Relaxed structures: Y3Mn2Ni7

In Y3Mn2Ni7, one Mn atom in 6 was replaced by Co or Re. All runs used one cell of 36 atoms, in which the atoms and the lattice relaxed.

Y3Mn2Ni7 (C2/m), spin-polarized, relaxed in PBEsol:
{"group": "C2/m", "cell": {"a": 8.641, "b": 4.987, "c": 8.489, "beta": 109.82}, "sites": [["Mn", "4i", 0.1674, 0.5, 0.0022], ["Ni", "2d", 0, 0.5, 0.5], ["Ni", "4i", 0.081, 0.5, 0.2458], ["Ni", "8j", 0.1676, 0.2514, 0.7542], ["Y", "2a", 0, 0, 0], ["Y", "4i", 0.1393, 0, 0.4177]]}

Y3Mn2Ni7 (C2/m), spin-polarized, relaxed in r2SCAN:
{"group": "C2/m", "cell": {"a": 8.792, "b": 5.076, "c": 8.533, "beta": 110.08}, "sites": [["Mn", "4i", 0.1673, 0.5, 0.0019], ["Ni", "2d", 0, 0.5, 0.5], ["Ni", "4i", 0.0815, 0.5, 0.2479], ["Ni", "8j", 0.1669, 0.2516, 0.7522], ["Y", "2a", 0, 0, 0], ["Y", "4i", 0.1392, 0, 0.4174]]}

Co substituting for Mn in Y3Mn2Ni7 (C2/m), 1 in 6, spin-polarized, relaxed in PBEsol:
36
Lattice="-2.4835 1.4338 7.9966 7.4539 -4.3035 0.0014 7.4532 4.3024 0.0007" pbc="T T T"
Mn 4.983 -2.86 0.015
Mn 9.925 -2.862 0.018
Y 5.01 -0.024 0.003
Mn 7.453 1.417 0.015
Ni 3.724 -2.148 1.963
Ni 6.225 -2.144 1.966
Ni 8.683 -2.145 1.968
Ni 2.485 -0.005 1.964
Ni 7.453 -0.016 1.966
Ni 12.424 -0.007 1.965
Ni 3.731 2.153 1.964
Ni 6.207 2.152 1.963
Ni 8.701 2.152 1.964
Y 0.001 0 3.33
Y 4.97 -0.001 3.344
Y 9.938 -0.002 3.331
Ni 2.491 -1.431 4.002
Ni 7.448 -1.432 3.995
Ni 4.969 2.861 4.002
Y 2.478 1.438 4.664
Y 7.459 1.435 4.662
Y 12.424 1.428 4.663
Ni 1.252 -0.721 6.036
Ni 3.736 -0.713 6.028
Ni 6.203 -0.713 6.028
Ni 8.686 -0.721 6.04
Ni -0.002 1.445 6.038
Ni 4.97 1.423 6.028
Ni 9.939 1.442 6.036
Ni 3.734 3.579 6.036
Ni 6.204 3.58 6.036
Y 4.97 -2.824 7.995
Mn 0.001 0.001 7.982
Co 4.975 -0.004 7.986
Mn 9.938 -0.002 7.984
Y 7.415 1.411 7.995

Co substituting for Mn in Y3Mn2Ni7 (C2/m), 1 in 6, spin-polarized, relaxed in r2SCAN:
36
Lattice="-2.5271 1.459 8.028 7.5826 -4.3778 0.0005 7.576 4.3663 0.0002" pbc="T T T"
Y 7.59 -4.324 0
Mn 5.067 -2.914 0.012
Y 5.085 -0.022 0.013
Y 10.063 -0.041 0
Mn 7.58 1.439 0.012
Mn 2.527 1.454 0.015
Ni 3.789 -2.18 1.989
Ni 6.336 -2.171 1.97
Ni 8.812 -2.174 1.966
Ni 2.525 -0.007 1.991
Ni 7.572 -0.031 1.97
Ni 12.634 -0.016 1.989
Ni 3.791 2.187 1.991
Ni 6.306 2.179 1.989
Ni 8.847 2.18 1.989
Y -0.001 0.005 3.339
Y 10.101 -0.009 3.339
Y 5.053 -0.004 3.361
Ni 2.531 -1.455 4.022
Ni 7.575 -1.46 4.008
Ni 5.048 2.906 4.022
Y 12.633 1.445 4.68
Y 2.514 1.462 4.684
Y 7.581 1.451 4.68
Ni 1.277 -0.732 6.041
Ni 3.804 -0.72 6.05
Ni 8.832 -0.738 6.047
Ni 5.049 1.436 6.05
Ni -0.004 1.469 6.047
Ni 10.11 1.461 6.04
Ni 3.795 3.63 6.041
Ni 6.306 3.629 6.04
Ni 6.308 -0.729 6.053
Co 5.077 -0.018 7.996
Mn 10.108 -0.006 8.017
Mn 7.576 4.363 8.017

Re substituting for Mn in Y3Mn2Ni7 (C2/m), 1 in 6, spin-polarized, relaxed in PBEsol:
36
Lattice="-2.4882 1.4366 8.0266 7.4664 -4.3107 0.0008 7.463 4.3048 0.0004" pbc="T T T"
Mn 5.131 -2.782 0.013
Mn 9.816 -2.796 0.021
Y 4.868 0.06 0
Y 10.057 0.052 0.004
Mn 7.461 1.254 0.013
Y 7.466 4.187 0.004
Ni 3.74 -2.152 1.943
Ni 2.476 0 1.945
Ni 12.451 0.001 1.94
Ni 6.22 2.144 1.943
Ni 8.708 2.139 1.94
Ni 3.725 2.162 1.945
Ni 6.228 -2.157 2.034
Ni 8.702 -2.153 2.02
Ni 7.468 -0.008 2.034
Y 4.964 0.005 3.343
Y 9.966 0.003 3.351
Y 7.464 4.29 3.351
Ni 7.478 -1.446 4.04
Ni 4.977 2.885 3.985
Ni 9.939 2.859 3.985
Y 2.476 1.442 4.696
Y 7.472 1.432 4.699
Y 12.446 1.425 4.699
Ni 3.731 -0.72 5.993
Ni 6.218 -0.719 6.02
Ni 4.976 1.436 5.993
Ni 1.263 -0.722 6.074
Ni 8.695 -0.722 6.09
Ni -0.007 1.449 6.089
Ni 9.959 1.449 6.075
Ni 3.744 3.574 6.074
Ni 6.208 3.573 6.075
Re 4.962 0.007 8.012
Mn 9.96 0 8.008
Mn 7.463 4.297 8.008

Re substituting for Mn in Y3Mn2Ni7 (C2/m), 1 in 6, spin-polarized, relaxed in r2SCAN (doubtful):
36
Lattice="-2.533 1.4624 8.0622 7.6015 -4.3887 0.001 7.5989 4.3843 0.0005" pbc="T T T"
Mn 5.104 -2.905 0.014
Mn 10.104 -2.91 0.02
Y 5.036 0.016 0.012
Y 10.161 0.012 0.011
Mn 7.599 1.418 0.014
Y 7.599 4.353 0.01
Ni 3.796 -2.192 1.995
Ni 6.35 -2.185 2.008
Ni 8.848 -2.185 2.001
Ni 2.537 -0.006 1.998
Ni 7.599 -0.021 2.008
Ni 12.665 -0.009 1.991
Ni 3.806 2.192 1.998
Ni 6.328 2.195 1.995
Ni 8.869 2.195 1.99
Y 0 0 3.371
Y 5.069 -0.003 3.384
Y 10.134 -0.003 3.372
Ni 7.613 -1.472 4.031
Ni 5.068 2.935 4.016
Ni 10.123 2.914 4.017
Y 5.073 -2.923 4.715
Y 2.532 1.462 4.715
Y 7.6 1.454 4.715
Ni 3.797 -0.736 6.052
Ni 6.339 -0.736 6.066
Ni 8.855 -0.747 6.068
Ni 0.005 1.479 6.067
Ni 5.068 1.466 6.052
Ni 10.131 1.474 6.059
Ni 6.319 3.648 6.059
Ni 8.878 3.639 6.06
Ni 3.817 3.651 6.059
Mn 0 -0.001 8.043
Re 5.059 0.003 8.023
Mn 10.134 -0.003 8.044
